Relaxed structures: TaNbSb2

The amount of Se in TaNbSb2 was varied, by putting it in place of one Sb atom (next to 4 Nb and 2 Ta) in cells of 36, 20 and 8 atoms. In each cell the atoms and the lattice relaxed.

Se substituting for Sb (next to 4 Nb and 2 Ta) in TaNbSb2 (Imm2), 5.56% Se, relaxed in PBEsol (VASP):
{"group": "Imm2", "cell": {"a": 11.057, "b": 11.074, "c": 12.046}, "sites": [["Nb", "2a", 0, 0, 0.4978], ["Nb", "4c", 0.1659, 0.5, 0.9985], ["Nb", "4d", 0, 0.3323, 0.4978], ["Nb", "8e", 0.1616, 0.1598, 0.9959], ["Sb", "2b", 0, 0.5, 0.1692], ["Sb", "4c", 0.1646, 0.5, 0.4188], ["Sb", "4c", 0.1678, 0, 0.6688], ["Sb", "4d", 0, 0.1648, 0.1707], ["Sb", "4d", 0, 0.3332, 0.9192], ["Sb", "8e", 0.1664, 0.3313, 0.6681], ["Sb", "8e", 0.1692, 0.1678, 0.4202], ["Se", "2a", 0, 0, 0.917], ["Ta", "2b", 0, 0.5, 0.7467], ["Ta", "4c", 0.1691, 0, 0.2486], ["Ta", "4d", 0, 0.1611, 0.7537], ["Ta", "8e", 0.166, 0.3328, 0.2483]]}

Se substituting for Sb (next to 4 Nb and 2 Ta) in TaNbSb2 (Imm2), 10% Se, relaxed in PBEsol (VASP):
20
Lattice="7.3291 -3.6787 0 3.665 7.3582 0 -5.4971 -1.8398 6.0343" pbc="T T T"
Sb 3.665 -1.839 2.005
Sb 3.649 1.841 2.021
Sb 7.345 1.838 2.021
Sb -0.018 1.861 2.061
Sb 3.683 5.497 2.061
Ta -1.83 -0.011 3.002
Ta 1.83 0.011 3.002
Ta 1.833 3.679 3.009
Ta 5.485 0.058 3.078
Ta 5.509 3.621 3.078
Se 5.497 1.84 5.029
Sb -1.776 -1.865 5.061
Sb 1.879 -1.815 5.073
Sb -1.879 1.815 5.073
Sb 1.776 1.865 5.061
Nb 0.078 -3.754 5.967
Nb -3.72 -0.102 5.982
Nb 0 0 6.011
Nb 3.72 0.102 5.982
Nb -0.078 3.754 5.967

Se substituting for Sb (next to 4 Nb and 2 Ta) in TaNbSb2 (Imm2), 25% Se, relaxed in PBEsol (VASP):
8
Lattice="3.6321 3.6469 0 3.6301 -3.6449 0 -1.816 -1.8234 -6.0105" pbc="T T T"
Sb 1.751 -3.643 -3.986
Sb 1.879 -0.002 -3.986
Ta 3.632 -1.938 -2.947
Ta -0.002 -1.707 -2.947
Se 0 0 -0.953
Sb 3.631 0.001 -1.014
Nb 1.815 -1.822 -0.104
Nb 1.816 1.823 -0.057
